Relaxed structures: TiSSe

One point defect at a time was put into TiSSe: Ti vacancy; Se vacancy; Se interstitial. The perfect cell has 27 atoms. Its lattice was held, and the atoms relaxed.

TiSSe (P3m1), relaxed in PBE+D3(BJ) (VASP):
{"group": "P3m1", "cell": {"a": 3.415, "c": 5.737}, "sites": [["S", "1b", "1/3", "2/3", 0.7473], ["Se", "1c", "2/3", "1/3", 0.2679], ["Ti", "1a", 0, 0, 0.9848]]}

TiSSe (P3m1), relaxed in LDA (CP2K):
{"group": "P3m1", "cell": {"a": 3.378, "c": 5.697}, "sites": [["S", "1b", "1/3", "2/3", 0.7482], ["Se", "1c", "2/3", "1/3", 0.2669], ["Ti", "1a", 0, 0, 0.9848]]}

A neutral Ti vacancy in TiSSe (P3m1), 27-atom cell, relaxed in PBE+D3(BJ) (VASP):
{"group": "R3m", "cell": {"a": 10.246, "c": 17.212}, "sites": [["S", "9b", 0.1103, 0.2205, 0.9205], ["S", "9b", 0.1107, 0.2214, 0.2486], ["S", "9b", 0.1111, 0.2222, 0.5816], ["Se", "9b", 0.2141, 0.4282, 0.7572], ["Se", "9b", 0.2178, 0.1089, 0.7569], ["Se", "9b", 0.2214, 0.1107, 0.4223], ["Ti", "3a", 0, 0, 0.3262], ["Ti", "3a", 0, 0, 0.659], ["Ti", "18c", 0.0021, 0.338, 0.6598]]}

A neutral Ti vacancy in TiSSe (P3m1), 27-atom cell, relaxed in LDA (CP2K):
{"group": "R3m", "cell": {"a": 10.135, "c": 17.092}, "sites": [["S", "9b", 0.1104, 0.5552, 0.5865], ["S", "9b", 0.1105, 0.221, 0.2491], ["S", "9b", 0.1111, 0.2222, 0.5822], ["Se", "9b", 0.2158, 0.4315, 0.7565], ["Se", "9b", 0.2185, 0.1092, 0.7565], ["Se", "9b", 0.2215, 0.1107, 0.4221], ["Ti", "3a", 0, 0, 0.3265], ["Ti", "3a", 0, 0, 0.6595], ["Ti", "18c", 0.0018, 0.3375, 0.66]]}

A neutral Se vacancy in TiSSe (P3m1), 27-atom cell, relaxed in PBE+D3(BJ) (VASP):
{"group": "R3m", "cell": {"a": 10.246, "c": 17.212}, "sites": [["S", "9b", 0.2104, 0.1052, 0.1345], ["S", "9b", 0.2159, 0.1079, 0.808], ["S", "9b", 0.2218, 0.4436, 0.1388], ["Se", "3a", 0, 0, 0.3152], ["Se", "3a", 0, 0, 0.6454], ["Se", "18c", 0.0023, 0.3275, 0.9779], ["Ti", "9b", 0.0848, 0.5424, 0.5427], ["Ti", "9b", 0.1101, 0.555, 0.8895], ["Ti", "9b", 0.1105, 0.2211, 0.5511]]}

A neutral Se vacancy in TiSSe (P3m1), 27-atom cell, relaxed in LDA (CP2K):
{"group": "R3m", "cell": {"a": 10.135, "c": 17.092}, "sites": [["S", "9b", 0.2117, 0.1059, 0.1351], ["S", "9b", 0.2162, 0.1081, 0.808], ["S", "9b", 0.2219, 0.4437, 0.1391], ["Se", "3a", 0, 0, 0.3144], ["Se", "3a", 0, 0, 0.6451], ["Se", "18c", 0.0025, 0.328, 0.9776], ["Ti", "9b", 0.0863, 0.5432, 0.5432], ["Ti", "9b", 0.11, 0.555, 0.889], ["Ti", "9b", 0.1107, 0.2214, 0.5513]]}

A neutral Se interstitial in TiSSe (P3m1), 27-atom cell, relaxed in PBE+D3(BJ) (VASP):
{"group": "R3m", "cell": {"a": 10.246, "c": 17.212}, "sites": [["S", "9b", 0.109, 0.5545, 0.2472], ["S", "9b", 0.1092, 0.2185, 0.9183], ["S", "9b", 0.1099, 0.2198, 0.2519], ["Se", "3a", 0, 0, 0.1355], ["Se", "9b", 0.1992, 0.3984, 0.761], ["Se", "9b", 0.2181, 0.109, 0.7552], ["Se", "9b", 0.22, 0.4401, 0.092], ["Ti", "3a", 0, 0, 0.3391], ["Ti", "3a", 0, 0, 0.6571], ["Ti", "3a", 0, 0, 0.9954], ["Ti", "18c", 0.0013, 0.3373, 0.9943]]}

A neutral Se interstitial in TiSSe (P3m1), 27-atom cell, relaxed in LDA (CP2K):
{"group": "R3m", "cell": {"a": 10.135, "c": 17.092}, "sites": [["S", "9b", 0.1091, 0.2181, 0.9185], ["S", "9b", 0.1092, 0.5546, 0.2473], ["S", "9b", 0.1097, 0.2195, 0.2523], ["Se", "3a", 0, 0, 0.1365], ["Se", "9b", 0.1991, 0.3983, 0.7604], ["Se", "9b", 0.2182, 0.1091, 0.7548], ["Se", "9b", 0.2201, 0.4401, 0.0916], ["Ti", "3a", 0, 0, 0.3392], ["Ti", "3a", 0, 0, 0.6571], ["Ti", "3a", 0, 0, 0.9963], ["Ti", "18c", 0.0012, 0.3369, 0.9941]]}
